Tetragonal ZrTi2Mn from first principles

The starting structure is a calculated one from the Alexandria database (agm001116704).

The geometry is from r2SCAN (our DFT code, 500 eV cutoff) under symmetry constraints. Single-point runs followed with the hybrid HSE06 (our DFT code). Values from PBEsol (our DFT code) and the machine-learned potential PET-OMat-S follow a separate relaxation.

Computing times, on virtual CPUs of a shared Intel Xeon server
Method | k-points | One run
r2SCAN (our DFT code) | 13×13×6 | 98 s on 1 CPU
r2SCAN (GPAW) | 13×13×6 | not given
PBEsol (our DFT code) | 13×13×6 | 69 s on 1 CPU
TASK (VASP) | 13×13×6 | not given
r2SCAN (our DFT code, second run) | 13×13×6 | 64 s on 1 CPU
HSE06 (our DFT code) | 12×12×6 | 93 s on 6 CPUs
HSEsol (our DFT code) | 12×12×6 | 84 s on 6 CPUs
PET-OMat-S | n/a | under 1 s on 1 CPU
One run is the wall time to compute the 4-atom cell from scratch, at fixed geometry with those k-points, plus any analysis of its bands, orbitals and charges, which differs between methods.

The properties listed below are for a state with no moment on Mn. The formation energy's elemental references include antiferromagnetic fcc Mn. The Fermi velocity is from interpolated bands, which at times puts it 10 to 20% too low. HSE06 tends to make a metal's bands too wide and its moments too large, so a GGA is often nearer to measurement. The density of states is a broadened average over interpolated bands, and can be 20% or more from the value at the Fermi level itself.

The crystal is tetragonal (P4/mmm). Its primitive cell in extended XYZ format, in Å:
4
Lattice="3.0258 0 0 0 3.0258 0 0 0 7.259" pbc="T T T"
Ti 1.513 1.513 2.235
Ti 1.513 1.513 5.024
Mn 0 0 3.629
Zr 0 0 0

Property | r2SCAN | HSE06 | PBEsol | PET-OMat-S
Formation energy (eV/atom) | −0.023 | n/a | −0.127 | −0.126
Volume per atom (Å³) | 16.61 | n/a | 16.01 | 16.66
Bulk modulus (GPa) | n/a | n/a | 130 | 117
Density of states at E_F (states/eV per atom) | 1.07 | 0.76 | 1.21 | n/a
Shear modulus (GPa) | n/a | n/a | 36 | 37
Debye temperature from elasticity (K) | n/a | n/a | 319 | 326
Highest phonon at Γ (cm⁻¹) | n/a | n/a | 273 | 294
Mean Fermi velocity (10⁵ m/s) | 2.4 | 3.1 | 2.4 | n/a

It has no band gap in r2SCAN, and the states at the Fermi level are mainly Ti d and Zr d. It has none in HSE06 or HSEsol either.

At 0 K, PBEsol finds no imaginary vibration at the zone centre.